Relaxed structures: CoB

A uniaxial stress strained CoB along [100]. Positive strain is tensile. The atoms and the rest of the lattice relaxed, so that the only stress is the imposed one.

CoB (Cmcm), -1.2% uniaxial strain along [100], relaxed in PBE:
{"group": "Cmcm", "cell": {"a": 2.826, "b": 7.212, "c": 3.05}, "sites": [["B", "4c", 0, 0.4273, 0.25], ["Co", "4c", 0, 0.1388, 0.25]]}

CoB (Cmcm), +1.2% uniaxial strain along [100], relaxed in PBE:
{"group": "Cmcm", "cell": {"a": 2.895, "b": 7.17, "c": 3.022}, "sites": [["B", "4c", 0, 0.4276, 0.25], ["Co", "4c", 0, 0.1389, 0.25]]}

CoB (Cmcm), +2.4% uniaxial strain along [100], relaxed in PBE:
{"group": "Cmcm", "cell": {"a": 2.929, "b": 7.15, "c": 3.008}, "sites": [["B", "4c", 0, 0.4277, 0.25], ["Co", "4c", 0, 0.139, 0.25]]}

CoB (Cmcm), +2.4% uniaxial strain along [100], other dimensions held, relaxed in PBE:
{"group": "Cmcm", "cell": {"a": 2.929, "b": 7.191, "c": 3.036}, "sites": [["B", "4c", 0, 0.4279, 0.25], ["Co", "4c", 0, 0.1387, 0.25]]}
